Computed properties of Li3Ba2SrP3 (R32)

Li3Ba2SrP3 was modelled from LiSrP (P-6m2) by replacing 66.7% of the Sr by Ba in an ordered pattern.

Method
Our DFT code relaxed the cell in r2SCAN, with our DFT code's soft PAW datasets, plane waves to 500 eV, Gaussian smearing of 0.02 eV. That geometry also served for the hybrid HSE06 (VASP). A copy was also relaxed with PBEsol (our DFT code).

Computing times, on virtual CPUs of a shared AMD EPYC server
Method | k-points | One run
r2SCAN (our DFT code) | 5×5×5 | 40 s on 1 CPU
PBEsol (our DFT code) | 5×5×5 | 19 s on 1 CPU
TPSS (Quantum ESPRESSO) | 5×5×5 | not given
HSE06 (VASP) | 3×3×3 | not given
DD-RSH-CAM (VASP) | 3×3×3 | not given
One run is the wall time to compute the 9-atom cell from scratch, at fixed geometry with those k-points, plus any analysis of its bands, orbitals and charges, which differs between methods. One run of DD-RSH-CAM (VASP) leaves out the run for its permittivity.

The formation energy's elemental references include orthorhombic P.

Properties
Property | r2SCAN | HSE06 | PBEsol
Band gap (eV) | 1.17 | 1.47 | 0.70
Formation energy (eV/atom) | −1.063 | n/a | −0.917
Volume per atom (Å³) | 24.50 | n/a | 23.57
Bulk modulus (GPa) | n/a | n/a | 42
Harmonic-mean electron mass (m_e) | 0.229 | n/a | 0.165
Harmonic-mean hole mass (m_e) | 0.28 | n/a | 0.19

In r2SCAN the gap is direct in this ordered cell; the valence edge is mainly P p. GAM in the program VASP disagrees on the formation energy, giving −0.467 eV/atom.

Stability
At 0 K, r2SCAN finds no imaginary vibration at the zone centre. Its r2SCAN energy of mixing from LiSrP and LiBaP in the P-6m2 structure is +8 meV/atom.

Structure
data_Li3Ba2SrP3
_symmetry_space_group_name_H-M 'R32'
_symmetry_Int_Tables_number 155
_cell_length_a 7.582
_cell_length_b 7.582
_cell_length_c 13.286
_cell_angle_alpha 90
_cell_angle_beta 90
_cell_angle_gamma 120
loop_
_atom_site_label
_atom_site_fract_x
_atom_site_fract_y
_atom_site_fract_z
Li1 0 0.6673 0
P1 0 0.3376 0
Ba1 0 0 0.1677
Sr1 0 0 0.5